Relaxed structures: Sr5Si2As

In Sr5Si2As, one As atom in 4 was replaced by Ge, Sn or Sb. All runs used one cell of 32 atoms, in which the atoms and the lattice relaxed.

Sr5Si2As (Fmmm), relaxed in r2SCAN:
{"group": "Fmmm", "cell": {"a": 11.503, "b": 11.506, "c": 15.315}, "sites": [["As", "8f", 0.25, 0.25, 0.25], ["Si", "8g", 0.1091, 0, 0.5], ["Si", "8h", 0, 0.1091, 0], ["Sr", "8e", 0.25, 0.25, 0], ["Sr", "16m", 0, 0.1764, 0.3573], ["Sr", "16n", 0.1763, 0, 0.1426]]}

Sr5Si2As (Fmmm), relaxed in PBEsol:
{"group": "Fmmm", "cell": {"a": 11.369, "b": 11.372, "c": 15.076}, "sites": [["As", "8f", 0.25, 0.25, 0.25], ["Si", "8g", 0.1096, 0, 0.5], ["Si", "8h", 0, 0.1097, 0], ["Sr", "8e", 0.25, 0.25, 0], ["Sr", "16m", 0, 0.1761, 0.3567], ["Sr", "16n", 0.176, 0, 0.1433]]}

Sr5Si2As (Fmmm), relaxed in r2SCAN+SOC:
{"group": "Fmmm", "cell": {"a": 11.502, "b": 11.505, "c": 15.314}, "sites": [["As", "8f", 0.25, 0.25, 0.25], ["Si", "8g", 0.1091, 0, 0.5], ["Si", "8h", 0, 0.1091, 0], ["Sr", "8e", 0.25, 0.25, 0], ["Sr", "16m", 0, 0.1764, 0.3573], ["Sr", "16n", 0.1764, 0, 0.1426]]}

Sr5Si2As (Fmmm), relaxed in HSE06:
{"group": "Fmmm", "cell": {"a": 11.497, "b": 11.501, "c": 15.35}, "sites": [["As", "8f", 0.25, 0.25, 0.25], ["Si", "8g", 0.1093, 0, 0.5], ["Si", "8h", 0, 0.1094, 0], ["Sr", "8e", 0.25, 0.25, 0], ["Sr", "16m", 0, 0.176, 0.3577], ["Sr", "16n", 0.176, 0, 0.1423]]}

Sr5Si2As (Fmmm), relaxed in HISS:
{"group": "Fmmm", "cell": {"a": 11.479, "b": 11.483, "c": 15.34}, "sites": [["As", "8f", 0.25, 0.25, 0.25], ["Si", "8g", 0.1089, 0, 0.5], ["Si", "8h", 0, 0.109, 0], ["Sr", "8e", 0.25, 0.25, 0], ["Sr", "16m", 0, 0.1763, 0.3579], ["Sr", "16n", 0.1763, 0, 0.1421]]}

Ge substituting for As in Sr5Si2As (Fmmm), 1 in 4, relaxed in r2SCAN:
{"group": "C222", "cell": {"a": 11.49, "b": 15.454, "c": 11.492}, "sites": [["As", "2b", 0, 0.5, 0], ["As", "2c", 0, 0.5, 0.5], ["As", "2d", 0, 0, 0.5], ["Ge", "2a", 0, 0, 0], ["Si", "4k", 0.25, 0.25, 0.142], ["Si", "4k", 0.25, 0.25, 0.3594], ["Si", "8l", 0.1412, 0.2507, 0.7489], ["Sr", "4g", 0, 0.242, 0], ["Sr", "4h", 0, 0.2511, 0.5], ["Sr", "8l", 0.0722, 0.391, 0.2478], ["Sr", "8l", 0.0727, 0.1077, 0.2505], ["Sr", "8l", 0.2479, 0.3914, 0.928], ["Sr", "8l", 0.2494, 0.1082, 0.5729]]}

Ge substituting for As in Sr5Si2As (Fmmm), 1 in 4, relaxed in PBEsol:
{"group": "C222", "cell": {"a": 11.347, "b": 15.239, "c": 11.351}, "sites": [["As", "2b", 0, 0.5, 0], ["As", "2c", 0, 0.5, 0.5], ["As", "2d", 0, 0, 0.5], ["Ge", "2a", 0, 0, 0], ["Si", "4k", 0.25, 0.25, 0.1414], ["Si", "4k", 0.25, 0.25, 0.3599], ["Si", "8l", 0.1407, 0.2505, 0.7489], ["Sr", "4g", 0, 0.2433, 0], ["Sr", "4h", 0, 0.25, 0.5], ["Sr", "8l", 0.0725, 0.3919, 0.2484], ["Sr", "8l", 0.0734, 0.1068, 0.2503], ["Sr", "8l", 0.2483, 0.3923, 0.9273], ["Sr", "8l", 0.2499, 0.1073, 0.5731]]}

Ge substituting for As in Sr5Si2As (Fmmm), 1 in 4, relaxed in HSE06:
{"group": "C222", "cell": {"a": 11.487, "b": 15.489, "c": 11.489}, "sites": [["As", "2b", 0, 0.5, 0], ["As", "2c", 0, 0.5, 0.5], ["As", "2d", 0, 0, 0.5], ["Ge", "2a", 0, 0, 0], ["Si", "4k", 0.25, 0.25, 0.1418], ["Si", "4k", 0.25, 0.25, 0.3596], ["Si", "8l", 0.141, 0.2508, 0.7488], ["Sr", "4g", 0, 0.2427, 0], ["Sr", "4h", 0, 0.2509, 0.5], ["Sr", "8l", 0.0726, 0.3906, 0.2479], ["Sr", "8l", 0.073, 0.1081, 0.2503], ["Sr", "8l", 0.2482, 0.391, 0.9277], ["Sr", "8l", 0.2494, 0.1086, 0.5732]]}

Ge substituting for As in Sr5Si2As (Fmmm), 1 in 4, relaxed in HISS:
{"group": "C222", "cell": {"a": 11.471, "b": 15.475, "c": 11.474}, "sites": [["As", "2b", 0, 0.5, 0], ["As", "2c", 0, 0.5, 0.5], ["As", "2d", 0, 0, 0.5], ["Ge", "2a", 0, 0, 0], ["Si", "4k", 0.25, 0.25, 0.1421], ["Si", "4k", 0.25, 0.25, 0.3592], ["Si", "8l", 0.1414, 0.2508, 0.7488], ["Sr", "4g", 0, 0.2417, 0], ["Sr", "4h", 0, 0.2512, 0.5], ["Sr", "8l", 0.0722, 0.3903, 0.2476], ["Sr", "8l", 0.0727, 0.1083, 0.2505], ["Sr", "8l", 0.2479, 0.3908, 0.928], ["Sr", "8l", 0.2494, 0.1088, 0.5729]]}

Sn substituting for As in Sr5Si2As (Fmmm), 1 in 4, relaxed in r2SCAN:
{"group": "C222", "cell": {"a": 11.524, "b": 15.558, "c": 11.528}, "sites": [["As", "2b", 0, 0.5, 0], ["As", "2c", 0, 0.5, 0.5], ["As", "2d", 0, 0, 0.5], ["Si", "4k", 0.25, 0.25, 0.1428], ["Si", "4k", 0.25, 0.25, 0.3602], ["Si", "8l", 0.1412, 0.251, 0.7481], ["Sn", "2a", 0, 0, 0], ["Sr", "4g", 0, 0.2372, 0], ["Sr", "4h", 0, 0.2588, 0.5], ["Sr", "8l", 0.0729, 0.1096, 0.2567], ["Sr", "8l", 0.0732, 0.3909, 0.2459], ["Sr", "8l", 0.2424, 0.3896, 0.9278], ["Sr", "8l", 0.2467, 0.1083, 0.5736]]}

Sn substituting for As in Sr5Si2As (Fmmm), 1 in 4, relaxed in PBEsol:
{"group": "C222", "cell": {"a": 11.382, "b": 15.333, "c": 11.388}, "sites": [["As", "2b", 0, 0.5, 0], ["As", "2c", 0, 0.5, 0.5], ["As", "2d", 0, 0, 0.5], ["Si", "4k", 0.25, 0.25, 0.1423], ["Si", "4k", 0.25, 0.25, 0.3608], ["Si", "8l", 0.1407, 0.2506, 0.7482], ["Sn", "2a", 0, 0, 0], ["Sr", "4g", 0, 0.2385, 0], ["Sr", "4h", 0, 0.2567, 0.5], ["Sr", "8l", 0.0733, 0.3917, 0.2467], ["Sr", "8l", 0.0735, 0.1086, 0.2564], ["Sr", "8l", 0.2427, 0.3904, 0.9272], ["Sr", "8l", 0.2477, 0.1074, 0.5739]]}

Sn substituting for As in Sr5Si2As (Fmmm), 1 in 4, relaxed in HSE06:
{"group": "C222", "cell": {"a": 11.519, "b": 15.588, "c": 11.524}, "sites": [["As", "2b", 0, 0.5, 0], ["As", "2c", 0, 0.5, 0.5], ["As", "2d", 0, 0, 0.5], ["Si", "4k", 0.25, 0.25, 0.1425], ["Si", "4k", 0.25, 0.25, 0.3603], ["Si", "8l", 0.141, 0.2509, 0.7481], ["Sn", "2a", 0, 0, 0], ["Sr", "4g", 0, 0.2379, 0], ["Sr", "4h", 0, 0.2578, 0.5], ["Sr", "8l", 0.0732, 0.1098, 0.2563], ["Sr", "8l", 0.0735, 0.3905, 0.246], ["Sr", "8l", 0.2428, 0.3893, 0.9275], ["Sr", "8l", 0.247, 0.1086, 0.574]]}

Sn substituting for As in Sr5Si2As (Fmmm), 1 in 4, relaxed in HISS:
{"group": "C222", "cell": {"a": 11.503, "b": 15.579, "c": 11.507}, "sites": [["As", "2b", 0, 0.5, 0], ["As", "2c", 0, 0.5, 0.5], ["As", "2d", 0, 0, 0.5], ["Si", "4k", 0.25, 0.25, 0.1429], ["Si", "4k", 0.25, 0.25, 0.3599], ["Si", "8l", 0.1414, 0.251, 0.7481], ["Sn", "2a", 0, 0, 0], ["Sr", "4g", 0, 0.2371, 0], ["Sr", "4h", 0, 0.2586, 0.5], ["Sr", "8l", 0.0728, 0.1101, 0.2565], ["Sr", "8l", 0.0732, 0.3902, 0.2457], ["Sr", "8l", 0.2426, 0.3891, 0.9278], ["Sr", "8l", 0.2466, 0.1089, 0.5737]]}

Sb substituting for As in Sr5Si2As (Fmmm), 1 in 4, relaxed in r2SCAN:
{"group": "C222", "cell": {"a": 11.548, "b": 15.418, "c": 11.545}, "sites": [["As", "2b", 0, 0.5, 0], ["As", "2c", 0, 0.5, 0.5], ["As", "2d", 0, 0, 0.5], ["Sb", "2a", 0, 0, 0], ["Si", "4k", 0.25, 0.25, 0.1417], ["Si", "4k", 0.25, 0.25, 0.3599], ["Si", "8l", 0.1408, 0.2498, 0.7491], ["Sr", "4g", 0, 0.2406, 0], ["Sr", "4h", 0, 0.2581, 0.5], ["Sr", "8l", 0.0741, 0.3922, 0.2473], ["Sr", "8l", 0.0743, 0.1088, 0.2575], ["Sr", "8l", 0.2423, 0.3908, 0.9258], ["Sr", "8l", 0.2476, 0.1074, 0.5743]]}

Sb substituting for As in Sr5Si2As (Fmmm), 1 in 4, relaxed in PBEsol:
{"group": "C222", "cell": {"a": 11.412, "b": 15.176, "c": 11.409}, "sites": [["As", "2b", 0, 0.5, 0], ["As", "2c", 0, 0.5, 0.5], ["As", "2d", 0, 0, 0.5], ["Sb", "2a", 0, 0, 0], ["Si", "4k", 0.25, 0.25, 0.1413], ["Si", "4k", 0.25, 0.25, 0.3605], ["Si", "8l", 0.1403, 0.2496, 0.7492], ["Sr", "4g", 0, 0.2417, 0], ["Sr", "4h", 0, 0.2567, 0.5], ["Sr", "8l", 0.0743, 0.3927, 0.2478], ["Sr", "8l", 0.0745, 0.1082, 0.2571], ["Sr", "8l", 0.2426, 0.3914, 0.9256], ["Sr", "8l", 0.2482, 0.1068, 0.5745]]}

Sb substituting for As in Sr5Si2As (Fmmm), 1 in 4, relaxed in r2SCAN+SOC:
{"group": "C222", "cell": {"a": 11.547, "b": 15.415, "c": 11.544}, "sites": [["As", "2b", 0, 0.5, 0], ["As", "2c", 0, 0.5, 0.5], ["As", "2d", 0, 0, 0.5], ["Sb", "2a", 0, 0, 0], ["Si", "4k", 0.25, 0.25, 0.1417], ["Si", "4k", 0.25, 0.25, 0.3599], ["Si", "8l", 0.1409, 0.2497, 0.7491], ["Sr", "4g", 0, 0.2406, 0], ["Sr", "4h", 0, 0.2581, 0.5], ["Sr", "8l", 0.0742, 0.3922, 0.2473], ["Sr", "8l", 0.0742, 0.1088, 0.2575], ["Sr", "8l", 0.2422, 0.3907, 0.9259], ["Sr", "8l", 0.2476, 0.1075, 0.5743]]}

Sb substituting for As in Sr5Si2As (Fmmm), 1 in 4, relaxed in HSE06:
{"group": "C222", "cell": {"a": 11.542, "b": 15.443, "c": 11.538}, "sites": [["As", "2b", 0, 0.5, 0], ["As", "2c", 0, 0.5, 0.5], ["As", "2d", 0, 0, 0.5], ["Sb", "2a", 0, 0, 0], ["Si", "4k", 0.25, 0.25, 0.1415], ["Si", "4k", 0.25, 0.25, 0.3601], ["Si", "8l", 0.1406, 0.2497, 0.7492], ["Sr", "4g", 0, 0.2411, 0], ["Sr", "4h", 0, 0.2571, 0.5], ["Sr", "8l", 0.0744, 0.3918, 0.2475], ["Sr", "8l", 0.0746, 0.1091, 0.2572], ["Sr", "8l", 0.2425, 0.3905, 0.9256], ["Sr", "8l", 0.2479, 0.1077, 0.5747]]}

Sb substituting for As in Sr5Si2As (Fmmm), 1 in 4, relaxed in HISS:
{"group": "C222", "cell": {"a": 11.525, "b": 15.439, "c": 11.521}, "sites": [["As", "2b", 0, 0.5, 0], ["As", "2c", 0, 0.5, 0.5], ["As", "2d", 0, 0, 0.5], ["Sb", "2a", 0, 0, 0], ["Si", "4k", 0.25, 0.25, 0.1419], ["Si", "4k", 0.25, 0.25, 0.3597], ["Si", "8l", 0.141, 0.2497, 0.7492], ["Sr", "4g", 0, 0.2407, 0], ["Sr", "4h", 0, 0.2578, 0.5], ["Sr", "8l", 0.0742, 0.3917, 0.2473], ["Sr", "8l", 0.0743, 0.1093, 0.2574], ["Sr", "8l", 0.2423, 0.3902, 0.9259], ["Sr", "8l", 0.2477, 0.108, 0.5744]]}
